Computed properties of Pt6InGe (Fmmm)

Pt6InGe was built from Au6InGe (C2/m) by replacing Au by Pt.

Method
Structure relaxed by r2SCAN in the program VASP. Also run on that structure: vdW-DF-cx (VASP). Relaxed separately: the machine-learned potential SevenNet-0 and BEEF-vdW (VASP).

Computing times, on virtual CPUs of a shared Intel Xeon server
Method | k-points | One run
r2SCAN (VASP) | 9×9×9 | not given
r2SCAN (GPAW) | 9×9×9 | 10 min on 8 CPUs
vdW-DF-cx (VASP) | 9×9×9 | not given
BEEF-vdW (VASP) | 9×9×9 | not given
LAK (VASP) | 9×9×9 | not given
SevenNet-0 | n/a | under 1 s on 1 CPU
One run is the wall time to compute the 8-atom cell from scratch, at fixed geometry with those k-points, plus any analysis of its bands, orbitals and charges, which differs between methods.

The cell's proportions changed by 35% as it relaxed. A machine-learned potential finds that this structure, once disturbed, distorts and gains at least 32 meV per atom. BEEF-vdW is a GGA with nonlocal correlation for dispersion forces, fitted with surface chemistry in mind. The density of states is a broadened average over interpolated bands, and can be 20% or more from the value at the Fermi level itself.

Structure
data_Pt6InGe
_symmetry_space_group_name_H-M 'Fmmm'
_symmetry_Int_Tables_number 69
_cell_length_a 5.695
_cell_length_b 7.756
_cell_length_c 11.47
_cell_angle_alpha 90
_cell_angle_beta 90
_cell_angle_gamma 90
loop_
_atom_site_label
_atom_site_fract_x
_atom_site_fract_y
_atom_site_fract_z
Ge1 0 0 0.5
In1 0 0 0
Pt1 0 0 0.2516
Pt2 0.25 0.25 0.1235

Properties
Method | Formation energy (eV/atom) | Volume per atom (Å³) | Density of states at E_F (states/eV per atom)
r2SCAN | −0.174 | 15.83 | 0.56
SevenNet-0 | −0.241 | 16.21 | n/a
vdW-DF-cx | n/a | n/a | 0.65
BEEF-vdW | −0.156 | 16.53 | 0.69

It has no band gap in r2SCAN, and the states at the Fermi level are mainly Pt d.

Stability
At 0 K, SevenNet-0 finds it unstable, with imaginary vibration at the zone centre (down to 68i cm⁻¹).